Computed properties of Rb2VF2Br4 (I4/mmm)

The starting structure is a calculated one, made by putting other elements into a structure from the Materials Project or the Crystallography Open Database and relaxing it with the learned potential PET-OMat.

r2SCAN: meta-GGA DFT (VASP), gave the structure
HSE06: hybrid DFT (Quantum ESPRESSO), at the r2SCAN geometry
PBEsol: plane-wave DFT (GPAW), relaxed for itself

Computing times, on virtual CPUs of a shared Intel Xeon server
Method | k-points | One run
r2SCAN (VASP) | 5×5×5 | not given
r2SCAN (GPAW) | 5×5×5 | 19 min on 8 CPUs
PBEsol (GPAW) | 5×5×5 | 4 min on 4 CPUs
HSE06 (Quantum ESPRESSO) | 3×3×3 | not given
HSE03 (VASP) | 3×3×3 | not given
PBEsol+DMFT (w2dynamics) | 6×6×6 | not given
One run is the wall time to compute the 9-atom cell from scratch, at fixed geometry with those k-points, plus any analysis of its bands, orbitals and charges, which differs between methods. DMFT's k-points and times are for primitive cells, which can have fewer atoms, and one run covers its bands and all the iterations of its loop.

The formation energy's elemental references include the Br2 molecule. Bulk Rb2VF2Br4 was computed with parallel spins. At its relaxed geometry under PBEsol, one antiparallel start ends within 15 meV per magnetic atom, so the true order is left open.

data_Rb2VF2Br4
_symmetry_space_group_name_H-M 'I4/mmm'
_symmetry_Int_Tables_number 139
_cell_length_a 7.554
_cell_length_b 7.554
_cell_length_c 9.325
_cell_angle_alpha 90
_cell_angle_beta 90
_cell_angle_gamma 90
loop_
_atom_site_label
_atom_site_fract_x
_atom_site_fract_y
_atom_site_fract_z
F1 0 0 0.1901
V1 0 0 0
Br1 0.2367 0.2367 0
Rb1 0 0.5 0.25

Band gap (eV): r2SCAN gives 1.18, HSE06 gives 2.38, PBEsol gives 0.46
Formation energy (eV/atom): r2SCAN gives −2.160, PBEsol gives −1.921
Spin moment per atom (μB): r2SCAN gives 0.11, HSE06 gives 0.11, PBEsol gives 0.11
Volume per atom (Å³): r2SCAN gives 29.56, PBEsol gives 28.81
Harmonic-mean hole mass (m_e): r2SCAN gives 4.16
Highest TO phonon at Γ (cm⁻¹): PBEsol gives 672

In r2SCAN the valence edge is mainly V d and Br p; the conduction edge is mainly V d. The machine-learned potential MACE-MPA-0 disagrees on the volume per atom, giving 32.86 Å³. Dynamical mean-field theory (PBEsol+DMFT in w2dynamics; U = 5.8 eV and J = 0.64 eV on V d; a static U of 3 eV on Br p and 12 eV on F p) describes the paramagnet at 600 K. Such results depend on U and J, and some true Mott insulators stay metals. The paramagnet is a bad metal, in which d electrons of V scatter too strongly to form quasiparticles, so it has no mass enhancement. It has unscreened d moments of up to 1.1 μB.

At 0 K, PBEsol finds a vibration that is very soft or unstable.